Relaxed structures: Cd2SeTe

In Cd2SeTe, every Cd atom was replaced by Zn or Pb. Each began in the structure of Cd2SeTe, and the atoms and the lattice relaxed within its symmetry.

Pb2SeTe (P-4m2), unstable to distortion according to a learned potential, relaxed in PBEsol (VASP):
{"group": "P-4m2", "cell": {"a": 4.959, "c": 6.936}, "sites": [["Pb", "2g", 0, 0.5, 0.2271], ["Se", "1b", 0.5, 0.5, 0], ["Te", "1d", 0, 0, 0.5]]}
